CaLaCuSSe2 (Cmcm)

The starting structure is a calculated one from the Open Quantum Materials Database.

How was it computed?
We optimised the atoms and lattice with plane-wave PBEsol in VASP, keeping the symmetry. We then ran the hybrid HSE06 (VASP) on the result. For comparison we relaxed it with the machine-learned potential PET-MAD-S 1.6.

Computing times, on virtual CPUs of a shared Intel Xeon server
Method | k-points | One run
PBEsol (VASP) | 6×6×2 | 4.2 min on 6 CPUs
r2SCAN (VASP) | 6×6×2 | 6.4 min on 16 CPUs
LC-ωPBE (VASP) | 4×4×1 | 11 min on 16 CPUs
HSE06 (VASP) | 4×4×1 | 6.6 min on 16 CPUs
PET-MAD-S 1.6 | n/a | under 1 s on 1 CPU
One run is the wall time to compute the 12-atom cell from scratch, at fixed geometry with those k-points, plus any analysis of its bands, orbitals and charges, which differs between methods.

The formation energy's elemental references include the S8 molecule.

What does the calculation predict?
Property | Method and value
Band gap (eV) | PBEsol gives 1.07, HSE06 gives 1.82
Formation energy (eV/atom) | PBEsol gives −1.588, PET-MAD-S 1.6 gives −1.810
Volume per atom (Å³) | PBEsol gives 22.97, PET-MAD-S 1.6 gives 24.03
Bulk modulus (GPa) | PBEsol gives 55, PET-MAD-S 1.6 gives 52

In PBEsol the gap is indirect; the valence edge is mainly Cu d and Se p; the conduction edge is mainly La d and Cu d. LC-ωPBE typically makes a semiconductor's gap 4.5 eV too wide. The hybrid LC-ωPBE in the program VASP disagrees on the band gap, giving 7.10 eV.

What is known of its stability?
At 0 K, PBEsol in the program GPAW finds no imaginary vibration at the zone centre, though PET-MAD-S 1.6 finds it unstable, with imaginary vibration in a supercell of 48 atoms (down to 26i cm⁻¹).

Where are the atoms?
data_CaLaCuSSe2
_symmetry_space_group_name_H-M 'Cmcm'
_symmetry_Int_Tables_number 63
_cell_length_a 4.007
_cell_length_b 12.75
_cell_length_c 10.789
_cell_angle_alpha 90
_cell_angle_beta 90
_cell_angle_gamma 90
loop_
_atom_site_label
_atom_site_fract_x
_atom_site_fract_y
_atom_site_fract_z
S1 0 0.078 0.25
Ca1 0 0.7406 0.25
Cu1 0 0.4768 0.25
Se1 0 0.347 0.0834
La1 0 0 0